Relaxed structures: GaAl4Sb5

One point defect at a time was put into GaAl4Sb5: Ga-on-Al antisite (site 1 of 2); Sb-on-Al antisite (site 1 of 2); Sb interstitial. The perfect cell has 30 atoms. Its lattice was held, and the atoms relaxed.

A neutral Ga-on-Al antisite (site 1 of 2) in GaAl4Sb5 (Imm2), 30-atom cell, relaxed in r2SCAN (VASP):
30
Lattice="-4.3698 0 -6.1686 -8.7397 0 6.1686 -2.1849 10.9157 -3.0843" pbc="T T T"
Al -8.739 8.741 -6.169
Al -4.371 8.742 -6.167
Sb -6.553 4.366 -4.624
Sb -10.923 8.742 -4.623
Sb -6.556 8.745 -4.622
Al -6.557 2.175 -3.085
Al -10.925 6.551 -3.079
Al -6.554 6.556 -3.081
Al -2.186 6.556 -3.078
Sb -8.75 2.172 -1.549
Sb -4.37 2.171 -1.54
Sb -13.11 6.549 -1.536
Sb -8.738 6.55 -1.536
Sb -4.372 6.547 -1.534
Ga -8.74 0.004 -0.004
Ga -4.37 0.003 0.002
Al -13.106 4.358 0
Al -8.743 4.356 0.003
Al -4.371 4.355 0.007
Al -8.739 8.745 0.003
Sb -10.924 0 1.526
Sb -6.556 0.009 1.531
Sb -2.181 0.002 1.525
Sb -10.925 4.368 1.548
Sb -6.557 4.358 1.55
Sb -10.925 8.742 1.544
Al -10.922 2.175 3.082
Ga -6.556 2.175 3.08
Sb -8.731 2.172 4.62
Ga -8.736 0.002 6.16

A neutral Ga-on-Al antisite (site 1 of 2) in GaAl4Sb5 (Imm2), 30-atom cell, relaxed in PBEsol (VASP):
30
Lattice="-4.3599 0 -6.1505 -8.7199 0 6.1505 -2.18 10.8869 -3.0753" pbc="T T T"
Al -8.719 8.72 -6.152
Al -4.362 8.72 -6.148
Sb -6.538 4.354 -4.611
Sb -10.897 8.723 -4.609
Sb -6.542 8.727 -4.607
Al -6.543 2.168 -3.076
Al -10.9 6.534 -3.071
Al -6.54 6.54 -3.073
Al -2.182 6.54 -3.069
Sb -8.732 2.163 -1.545
Sb -4.36 2.162 -1.535
Sb -13.08 6.532 -1.532
Sb -8.718 6.532 -1.531
Sb -4.362 6.529 -1.53
Ga -8.72 0.005 -0.004
Ga -4.363 0.004 0.004
Al -13.076 4.344 -0.001
Al -8.722 4.343 0.004
Al -4.362 4.342 0.007
Al -8.72 8.723 0.003
Sb -10.899 -0.001 1.517
Sb -6.542 0.012 1.524
Sb -2.177 0.002 1.515
Sb -6.542 4.342 1.549
Sb -10.901 4.357 1.543
Sb -10.9 8.723 1.541
Al -10.897 2.168 3.074
Ga -6.54 2.167 3.074
Sb -8.708 2.163 4.605
Ga -8.715 0.003 6.144

A neutral Sb-on-Al antisite (site 1 of 2) in GaAl4Sb5 (Imm2), 30-atom cell, relaxed in r2SCAN (VASP):
30
Lattice="-4.3698 0 -6.1686 -8.7397 0 6.1686 -2.1849 10.9157 -3.0843" pbc="T T T"
Ga -6.573 10.86 -9.189
Al -8.751 8.717 -6.152
Al -4.387 4.386 -6.111
Sb -6.539 8.72 -4.653
Sb -6.575 4.388 -4.597
Sb -10.946 8.753 -4.639
Al -6.535 2.174 -3.098
Al -2.209 2.17 -3.079
Al -10.934 6.626 -3.073
Al -6.565 6.57 -3.063
Ga -10.94 10.872 -3.083
Ga -6.515 10.89 -3.137
Sb -8.713 10.701 -1.68
Sb -8.767 6.541 -1.558
Sb -4.345 6.571 -1.575
Sb -4.375 2.173 -1.547
Sb -13.106 6.53 -1.54
Sb -13.102 10.907 -1.541
Sb -4.394 10.888 -1.526
Sb -8.558 2.168 -1.393
Al -4.326 4.392 -0.052
Al -8.759 4.401 -0.005
Al -13.096 8.717 -0.011
Al -8.741 8.678 0.007
Sb -6.532 4.645 1.37
Sb -10.918 8.75 1.536
Sb -10.917 4.362 1.558
Sb -6.568 2.208 3.063
Al -10.906 6.569 3.069
Sb -8.937 2.155 4.809

A neutral Sb-on-Al antisite (site 1 of 2) in GaAl4Sb5 (Imm2), 30-atom cell, relaxed in PBEsol (VASP):
30
Lattice="-4.3599 0 -6.1505 -8.7199 0 6.1505 -2.18 10.8869 -3.0753" pbc="T T T"
Ga -6.558 10.826 -9.162
Al -4.376 4.373 -6.093
Al -8.732 8.691 -6.131
Sb -6.559 4.378 -4.583
Sb -10.919 8.73 -4.619
Sb -6.525 8.7 -4.636
Al -6.518 2.165 -3.098
Al -2.203 2.162 -3.074
Al -10.908 6.606 -3.056
Al -6.55 6.555 -3.051
Ga -10.918 10.847 -3.074
Ga -6.501 10.863 -3.128
Sb -8.695 10.689 -1.675
Sb -4.335 6.55 -1.568
Sb -4.365 2.16 -1.546
Sb -13.079 6.509 -1.534
Sb -8.744 6.532 -1.547
Sb -13.074 10.876 -1.542
Sb -4.385 10.855 -1.529
Sb -8.539 2.162 -1.394
Al -4.31 4.371 -0.056
Al -8.744 4.389 -0.005
Al -13.068 8.693 -0.012
Al -8.719 8.665 0.012
Sb -6.515 4.627 1.366
Sb -10.895 8.731 1.53
Sb -10.893 4.351 1.554
Sb -6.555 2.21 3.056
Al -10.881 6.554 3.058
Sb -8.914 2.144 4.794

A neutral Sb interstitial in GaAl4Sb5 (Imm2), 30-atom cell, relaxed in r2SCAN (VASP):
31
Lattice="-4.3698 0 -6.1686 -8.7397 0 6.1686 -2.1849 10.9157 -3.0843" pbc="T T T"
Sb -6.48 9.797 -8.392
Al -8.678 8.724 -6.177
Sb -6.522 4.43 -4.681
Sb -10.836 8.718 -4.611
Sb -6.517 8.763 -4.614
Sb -6.919 0.103 -4.4
Al -6.541 2.343 -3.053
Al -6.511 6.567 -3.105
Al -10.916 6.57 -3.032
Sb -4.328 2.236 -1.578
Sb -8.678 6.55 -1.571
Sb -4.333 6.561 -1.568
Sb -8.724 2.267 -1.543
Sb -13.044 6.659 -1.44
Ga -1.518 0.068 -1.083
Ga -8.632 0.038 -0.123
Ga -4.465 0.053 -0.075
Al -8.545 8.755 -0.088
Al -13.065 4.434 -0.012
Al -8.719 4.414 0.038
Al -4.363 4.4 -0.004
Al -12.987 8.896 0.141
Sb -10.69 8.382 1.402
Sb -6.561 0.062 1.531
Sb -10.913 4.373 1.529
Sb -10.602 0.093 1.613
Sb -6.526 4.416 1.553
Al -6.543 2.237 3.085
Al -10.816 2.294 3.114
Al -10.819 6.435 3.176
Sb -8.658 2.262 4.667

A neutral Sb interstitial in GaAl4Sb5 (Imm2), 30-atom cell, relaxed in PBEsol (VASP):
31
Lattice="-4.3599 0 -6.1505 -8.7199 0 6.1505 -2.18 10.8869 -3.0753" pbc="T T T"
Sb -6.472 9.759 -8.317
Al -8.68 8.694 -6.144
Sb -6.496 4.427 -4.666
Sb -10.832 8.716 -4.581
Sb -6.502 8.74 -4.611
Al -6.481 2.327 -3.062
Al -6.495 6.559 -3.085
Al -10.878 6.556 -3.031
Sb -4.268 2.227 -1.584
Sb -8.671 2.262 -1.558
Sb -4.323 6.542 -1.552
Sb -8.663 6.56 -1.551
Sb -13.018 6.581 -1.468
Ga -1.644 0.007 -1.165
Ga -8.611 0.059 -0.112
Ga -4.476 0.057 -0.084
Al -8.554 8.764 -0.066
Al -13.022 4.377 -0.008
Al -8.687 4.408 0.027
Al -4.343 4.374 -0.001
Al -13.021 8.822 0.016
Sb -10.746 8.415 1.379
Sb -6.547 0.087 1.535
Sb -10.867 4.382 1.53
Sb -6.504 4.407 1.548
Sb -10.578 0.154 1.625
Sb -2.533 0.083 1.741
Al -6.527 2.25 3.097
Al -10.693 2.341 3.163
Al -10.813 6.462 3.151
Sb -8.571 2.13 4.772
